Crystal record: MgHg3Se2Te2 (P3m1)

MgHg3Se2Te2 was built from MgCd3Se2Te2 (P3m1; itself made from CdTe by substitution) by replacing Cd by Hg.

Method
The geometry is from PBEsol (GPAW, 550 eV cutoff) under symmetry constraints. Values from the machine-learned potential PET-OMat-S follow a separate relaxation.

Computing times, on virtual CPUs of a shared server
Method | k-points | One run
PBEsol (GPAW) | 7×7×1 | 2.6 min on 8 CPUs
PET-OMat-S | n/a | under 1 s on 1 CPU
One run is the wall time to compute the 16-atom cell from scratch, at fixed geometry with those k-points, plus any analysis of its bands, orbitals and charges, which differs between methods.

Structure
The crystal is trigonal (P3m1). Its primitive cell in POSCAR format:
MgHg3Se2Te2
1.0
4.4572 0 0
-2.2286 3.86 0
0 0 29.1022
Mg Se Hg Te
2 4 6 4
Direct
0.3333 0.6667 0.7402
0.6667 0.3333 0.8701
0.6667 0.3333 0.2269
0.3333 0.6667 0.3464
0.6667 0.3333 0.4659
0.6667 0.3333 0.7192
0.3333 0.6667 0.0032
0.6667 0.3333 0.1355
0.3333 0.6667 0.2543
0.6667 0.3333 0.3737
0.3333 0.6667 0.4937
0.6667 0.3333 0.6273
0.3333 0.6667 0.0994
0.3333 0.6667 0.591
0.3333 0.6667 0.8366
0.6667 0.3333 0.9666

Properties
Method | Formation energy (eV/atom) | Volume per atom (Å³) | Bulk modulus (GPa)
PBEsol | −0.373 | 31.29 | n/a
PET-OMat-S | −0.369 | 33.08 | 37

It has no band gap in PBEsol. Local-orbital PBEsol in the program CP2K has no result, as its relaxation didn't settle in 14 steps.

Stability
At 0 K, PET-OMat-S finds no imaginary vibration in a supercell of 64 atoms.